Relaxed structures: Ta6Fe7

In Ta6Fe7, a fraction x of the Ta atoms was replaced by Nb. Every composition used one cell of 13 atoms with 6 of these sites, and the atoms and the lattice relaxed.

Ta6Fe7 (R-3m), spin-polarized, relaxed in PBEsol:
{"group": "R-3m", "cell": {"a": 4.798, "c": 26.441}, "sites": [["Fe", "3a", 0, 0, 0], ["Fe", "18h", 0.0003, 0.5001, 0.4079], ["Ta", "6c", 0, 0, 0.1655], ["Ta", "6c", 0, 0, 0.3472], ["Ta", "6c", 0, 0, 0.4502]]}
